Monoclinic Cd2Ir2Al3Sn from first principles

This crystal was derived from CaIrSn2 (Cmcm) by replacing Ca by Cd, then replacing 75% of the Sn by Al in an ordered pattern.

VASP relaxed the cell in r2SCAN, with PBE PAW potentials (Al, Cd, Sn_d, Ir), a 450 eV cutoff, Gaussian smearing of 0.1 eV. A copy was also relaxed with the machine-learned potential PET-MAD-S 1.6 and SOGGA (VASP).

Computing times, on virtual CPUs of a shared Intel Xeon server
Method | k-points | One run
r2SCAN (VASP) | 9×9×4 | not given
r2SCAN (GPAW) | 9×9×4 | 4.7 min on 8 CPUs
SOGGA (VASP) | 9×9×4 | not given
PET-MAD-S 1.6 | n/a | under 1 s on 1 CPU
One run is the wall time to compute the 8-atom cell from scratch, at fixed geometry with those k-points, plus any analysis of its bands, orbitals and charges, which differs between methods.

SOGGA is a GGA for solids, which keeps the gradient expansion to second order. The density of states is a broadened average over interpolated bands, and can be 20% or more from the value at the Fermi level itself.

The crystal is monoclinic (Cm). Its primitive cell in POSCAR format:
Cd2Ir2Al3Sn
1.0
-4.8761 0.1006 1.9415
4.8761 -0.1006 1.9415
-0.1691 7.7157 0
Cd Al Sn Ir
2 3 1 2
Direct
0.9446 0.0554 0.2107
0.0519 0.9481 0.7832
0.6536 0.3464 0.0647
0.3323 0.6677 0.9418
0.6543 0.3457 0.4528
0.372 0.628 0.5398
0.2247 0.7753 0.2474
0.7667 0.2333 0.7594

Property | r2SCAN | PET-MAD-S 1.6 | SOGGA
Formation energy (eV/atom) | −0.400 | −0.377 | −0.339
Volume per atom (Å³) | 18.25 | 18.07 | 17.72
Bulk modulus (GPa) | n/a | 98 | n/a
Density of states within 0.4 eV of E_F (states/eV per atom) | 0.33 | n/a | 0.34

It has no band gap in r2SCAN.

At 0 K, PET-MAD-S 1.6 finds no imaginary vibration in a supercell of 64 atoms. Its r2SCAN energy of mixing from CdIrSn2 and CdIrAl2 in the Cmcm structure is −14 meV/atom.